Monoclinic KLiSnS2 from first principles

The starting structure is a calculated one from the Alexandria database (agm005007086).

Method
HSE06: hybrid DFT (our DFT code), gave the structure
r2SCAN: meta-GGA DFT (our DFT code), relaxed for itself
PET-MAD-S 1.6+D3(BJ): machine-learned potential, relaxed for itself

Computing times, on virtual CPUs of a shared AMD EPYC server
Method | k-points | One run
HSE06 (our DFT code) | 4×4×2 | 63 s on 1 CPU
r2SCAN (our DFT code) | 6×6×3 | 58 s on 1 CPU
MS2 (GPAW) | 6×6×3 | not given
MN15-L (VASP) | 6×6×3 | not given
DD-RSH-CAM (our DFT code) | 4×4×2 | 1.8 min on 1 CPU
PET-MAD-S 1.6+D3(BJ) | n/a | under 1 s on 1 CPU
One run is the wall time to compute the 10-atom cell from scratch, at fixed geometry with those k-points, plus any analysis of its bands, orbitals and charges, which differs between methods. One run of DD-RSH-CAM (our DFT code) leaves out the run for its permittivity. Semilocal runs correct the energies, forces and stresses of HSE06 (our DFT code) for a coarse k-mesh, and a single run's time leaves them out.

The formation energy's elemental references include the S8 molecule. The HSE06 k-mesh is coarse, which can put its gap about 0.05 eV off.

Structure
The crystal is monoclinic (C2/m). Its primitive cell in extended XYZ format, in Å:
10
Lattice="0 -3.9897 0 -7.9216 1.9948 0.1085 1.458 0 -8.6961" pbc="T T T"
Li -4.59 -1.995 -0.64
Li -1.874 0 -7.947
S -4.882 -1.995 -3.031
S -1.582 0 -5.556
S -0.807 -1.995 -8.652
S -5.657 0 0.065
K -4.361 -1.995 -6.162
K -2.102 0 -2.426
Sn -0.027 -1.995 -6.269
Sn -6.437 0 -2.318

Properties
Property | Method and value
Band gap (eV) | HSE06 gives 2.34, r2SCAN gives 2.00
Formation energy (eV/atom) | HSE06 gives −1.026, r2SCAN gives −1.106, PET-MAD-S 1.6+D3(BJ) gives −1.172
Volume per atom (Å³) | HSE06 gives 27.42, r2SCAN gives 26.78, PET-MAD-S 1.6+D3(BJ) gives 25.67
Bulk modulus (GPa) | PET-MAD-S 1.6+D3(BJ) gives 19

In HSE06 the gap is indirect. The hybrid DD-RSH-CAM in our DFT code disagrees on the band gap, giving 3.05 eV. LDA in the program GPAW disagrees on the band gap, giving 1.39 eV.

Stability
At 0 K, HSE06 finds no imaginary vibration at the zone centre, though local-orbital optB88-vdW in the program CP2K finds almost no stiffness against one strain.